Computed properties of CaGeNP (P3m1)

This crystal was derived from MgGeNP (P3m1; itself made from AlN by substitution) by replacing Mg by Ca.

Method
VASP relaxed the cell in PBEsol, with PBE PAW potentials (N, P, Ca_sv, Ge_d), a 520 eV cutoff, Gaussian smearing of 0.1 eV. A copy was also relaxed with the machine-learned potential PET-OMat-S.

Computing times, on virtual CPUs of a shared server
Method | k-points | One run
PBEsol (VASP) | 12×12×5 | 56 s on 1 CPU
PET-OMat-S | n/a | under 1 s on 1 CPU
One run is the wall time to compute the 4-atom cell from scratch, at fixed geometry with those k-points, plus any analysis of its bands, orbitals and charges, which differs between methods.

A machine-learned potential finds that this structure, once disturbed, distorts and gains at least 516 meV per atom. The density of states is a broadened average over interpolated bands, and can be 20% or more from the value at the Fermi level itself. The formation energy's elemental references include orthorhombic P. The Fermi velocity is from interpolated bands, which at times puts it 10 to 20% too low.

Structure
data_CaGeNP
_symmetry_space_group_name_H-M 'P3m1'
_symmetry_Int_Tables_number 156
_cell_length_a 3.284
_cell_length_b 3.284
_cell_length_c 7.331
_cell_angle_alpha 90
_cell_angle_beta 90
_cell_angle_gamma 120
loop_
_atom_site_label
_atom_site_fract_x
_atom_site_fract_y
_atom_site_fract_z
N1 0.3333 0.6667 0.9
Ca1 0.3333 0.6667 0.5784
P1 0 0 0.2972
Ge1 0 0 0.9845

Properties
Formation energy (eV/atom): PBEsol gives 0.041, PET-OMat-S gives 0.059
Volume per atom (Å³): PBEsol gives 17.12, PET-OMat-S gives 18.31
Density of states at E_F (states/eV per atom): PBEsol gives 0.49
Mean Fermi velocity (10⁵ m/s): PBEsol gives 3.1

It has no band gap in PBEsol, and the states at the Fermi level are mainly P p and Ca d.

Stability
At 0 K, PET-OMat-S finds almost no stiffness against one strain. In PBEsol it is unstable against its elements.